Crystal record: Rb3Mn2VO8 (P-3m1)

The starting structure is that of K3V3O8 (P-3m1), with the V on one of its sites replaced by Mn, and K replaced by Rb.

VASP relaxed the atoms and the lattice in PBE+U, with PBE PAW potentials (O, V_pv, Mn_pv, Rb_sv), a 520 eV cutoff, Gaussian smearing of 0.05 eV, U = 3.25 eV on V d, U = 3.9 eV on Mn d and 5×5×3 k-points along the computed cell's own vectors. r2SCAN was run once at that geometry, with no U, from the same starting spins. The spins are collinear and spin–orbit coupling is left out, so no moment has an orbital part. An atom's moment is the part within a sphere round it, so the atoms' moments needn't add up to the cell's. In a test, such moments on V to Ni lay typically 0.2 to 0.4 μB from measured ordered moments. In a test, a search of spin orders like the one below ended with antiparallel spins for three in four known antiferromagnets, and with parallel ones for seven in eight ferromagnets.

Computing times, on virtual CPUs of a shared Intel Xeon server
Method | k-points | Work | Runs | Total CPU time
PBE+U (VASP) | 5×5×3 | 1 cell of 14 atoms, relaxed | 14 | 4.2 h
r2SCAN (VASP) | 5×5×3 | 1 cell of 14 atoms, fixed geometry | 1 | 15 min
A total includes any relaxation, mostly from another method's geometry, and further runs for band edges, spin states, other properties or references, whose cells and meshes can differ.

A machine-learned potential finds that the relaxed structure, once disturbed, distorts and gains about 148 meV per atom or more. In a metal, r2SCAN tends to overstate moments. The PBE+U formation energy is against the pure elements, each relaxed by the same method but with no U on V or Mn. It includes the fitted corrections of Wang et al. (2021) that the Materials Project uses: −0.687 eV for each O, −1.700 eV for each V and −1.668 eV for each Mn. In a test on known compounds, such values lay typically 0.05 eV per atom from measured enthalpies, and over 0.18 in one case of ten. It doesn't show whether the crystal is stable against other compounds.

The crystal is trigonal (P-3m1). Its 14-atom cell in JSON:
{"lattice_angstrom": [[5.7324, 0.0, 0.0], [-2.8662, 4.9644, 0.0], [0.0, 0.0, 7.9691]], "species": ["O", "O", "O", "O", "O", "O", "O", "O", "V", "Mn", "Mn", "Rb", "Rb", "Rb"], "fractional": [[0.3333, 0.6667, 0.9251], [0.6667, 0.3333, 0.0749], [0.3172, 0.1586, 0.3609], [0.8414, 0.1586, 0.3609], [0.8414, 0.6828, 0.3609], [0.1586, 0.3172, 0.6391], [0.1586, 0.8414, 0.6391], [0.6828, 0.8414, 0.6391], [0.0, 0.0, 0.5], [0.3333, 0.6667, 0.7128], [0.6667, 0.3333, 0.2872], [0.0, 0.0, 0.0], [0.3333, 0.6667, 0.2743], [0.6667, 0.3333, 0.7257]]}

Spin moments in μB, in the same order of atoms:
PBE+U: −0.13 −0.13 −0.09 −0.09 −0.09 −0.09 −0.09 −0.09 0.68 2.99 2.99 0.00 0.00 0.00
r2SCAN: 0.00 0.00 −0.02 −0.02 −0.02 −0.02 −0.02 −0.02 0.76 2.56 2.56 0.00 0.00 0.00

Property | Method and value
Net spin moment of the 14-atom cell | PBE+U gives 6.00 μB, r2SCAN gives 6.00 μB
Formation energy | PBE+U gives −1.832 eV/atom
Volume | PBE+U gives 16.20 Å³ per atom

In PBE+U the state given has parallel spins, and no gap or one of under 0.1 eV. Its spins started with sizes of 3 μB on V and 5 μB on Mn. The crystal was first relaxed from a start with parallel spins, and two other patterns of signs were then tried at that geometry. The first state is the one given. The nearest other had antiparallel spins that cancel, and lay 3 meV per atom of Mn or V above it. So small a difference leaves the true order open. The relaxation kept the symmetry of the atoms and their starting spins. Any distortions of under 0.02 Å were then averaged out.